Relaxed structures: Ti3Pt

In Ti3Pt, one Pt atom in 8 was replaced by Ni, Ag or Au. All runs used one cell of 32 atoms, in which the atoms and the lattice relaxed.

Ti3Pt (Pm-3n), relaxed in HISS:
{"group": "Pm-3n", "cell": {"a": 5.0}, "sites": [["Pt", "2a", 0, 0, 0], ["Ti", "6c", 0, 0.5, 0.25]]}

Ni substituting for Pt in Ti3Pt (Pm-3n), 1 in 8, relaxed in r2SCAN:
{"group": "Im-3", "cell": {"a": 10.022}, "sites": [["Ni", "2a", 0, 0, 0], ["Pt", "6b", 0, 0, 0.5], ["Pt", "8c", 0.25, 0.25, 0.25], ["Ti", "24g", 0, 0.2483, 0.1234], ["Ti", "24g", 0, 0.2504, 0.3746]]}

Ni substituting for Pt in Ti3Pt (Pm-3n), 1 in 8, relaxed in PBEsol:
{"group": "Im-3", "cell": {"a": 9.939}, "sites": [["Ni", "2a", 0, 0, 0], ["Pt", "6b", 0, 0, 0.5], ["Pt", "8c", 0.25, 0.25, 0.25], ["Ti", "24g", 0, 0.2483, 0.1235], ["Ti", "24g", 0, 0.2504, 0.3745]]}

Ni substituting for Pt in Ti3Pt (Pm-3n), 1 in 8, relaxed in r2SCAN+rVV10:
{"group": "Im-3", "cell": {"a": 9.993}, "sites": [["Ni", "2a", 0, 0, 0], ["Pt", "6b", 0, 0, 0.5], ["Pt", "8c", 0.25, 0.25, 0.25], ["Ti", "24g", 0, 0.2482, 0.1234], ["Ti", "24g", 0, 0.2504, 0.3746]]}

Ni substituting for Pt in Ti3Pt (Pm-3n), 1 in 8, relaxed in HSE06:
{"group": "Im-3", "cell": {"a": 10.001}, "sites": [["Ni", "2a", 0, 0, 0], ["Pt", "6b", 0, 0, 0.5], ["Pt", "8c", 0.25, 0.25, 0.25], ["Ti", "24g", 0, 0.2488, 0.1233], ["Ti", "24g", 0, 0.2505, 0.3742]]}

Ag substituting for Pt in Ti3Pt (Pm-3n), 1 in 8, relaxed in r2SCAN:
{"group": "Im-3", "cell": {"a": 10.069}, "sites": [["Ag", "2a", 0, 0, 0], ["Pt", "6b", 0, 0, 0.5], ["Pt", "8c", 0.25, 0.25, 0.25], ["Ti", "24g", 0, 0.2506, 0.374], ["Ti", "24g", 0, 0.2547, 0.1255]]}

Ag substituting for Pt in Ti3Pt (Pm-3n), 1 in 8, relaxed in PBEsol:
{"group": "Im-3", "cell": {"a": 9.985}, "sites": [["Ag", "2a", 0, 0, 0], ["Pt", "6b", 0, 0, 0.5], ["Pt", "8c", 0.25, 0.25, 0.25], ["Ti", "24g", 0, 0.2505, 0.3742], ["Ti", "24g", 0, 0.2543, 0.1253]]}

Ag substituting for Pt in Ti3Pt (Pm-3n), 1 in 8, relaxed in r2SCAN+rVV10:
{"group": "Im-3", "cell": {"a": 10.039}, "sites": [["Ag", "2a", 0, 0, 0], ["Pt", "6b", 0, 0, 0.5], ["Pt", "8c", 0.25, 0.25, 0.25], ["Ti", "24g", 0, 0.2506, 0.3741], ["Ti", "24g", 0, 0.2545, 0.1255]]}

Ag substituting for Pt in Ti3Pt (Pm-3n), 1 in 8, relaxed in HSE06:
{"group": "Im-3", "cell": {"a": 10.048}, "sites": [["Ag", "2a", 0, 0, 0], ["Pt", "6b", 0, 0, 0.5], ["Pt", "8c", 0.25, 0.25, 0.25], ["Ti", "24g", 0, 0.251, 0.3735], ["Ti", "24g", 0, 0.2553, 0.1255]]}

Au substituting for Pt in Ti3Pt (Pm-3n), 1 in 8, relaxed in r2SCAN:
{"group": "Im-3", "cell": {"a": 10.06}, "sites": [["Au", "2a", 0, 0, 0], ["Pt", "6b", 0, 0, 0.5], ["Pt", "8c", 0.25, 0.25, 0.25], ["Ti", "24g", 0, 0.2505, 0.3743], ["Ti", "24g", 0, 0.253, 0.1252]]}

Au substituting for Pt in Ti3Pt (Pm-3n), 1 in 8, relaxed in PBEsol:
{"group": "Im-3", "cell": {"a": 9.978}, "sites": [["Au", "2a", 0, 0, 0], ["Pt", "6b", 0, 0, 0.5], ["Pt", "8c", 0.25, 0.25, 0.25], ["Ti", "24g", 0, 0.2503, 0.3745], ["Ti", "24g", 0, 0.2529, 0.1252]]}

Au substituting for Pt in Ti3Pt (Pm-3n), 1 in 8, relaxed in r2SCAN+rVV10:
{"group": "Im-3", "cell": {"a": 10.031}, "sites": [["Au", "2a", 0, 0, 0], ["Pt", "6b", 0, 0, 0.5], ["Pt", "8c", 0.25, 0.25, 0.25], ["Ti", "24g", 0, 0.2504, 0.3744], ["Ti", "24g", 0, 0.2529, 0.1252]]}

Au substituting for Pt in Ti3Pt (Pm-3n), 1 in 8, relaxed in HSE06:
{"group": "Im-3", "cell": {"a": 10.038}, "sites": [["Au", "2a", 0, 0, 0], ["Pt", "6b", 0, 0, 0.5], ["Pt", "8c", 0.25, 0.25, 0.25], ["Ti", "24g", 0, 0.251, 0.3738], ["Ti", "24g", 0, 0.2533, 0.1249]]}
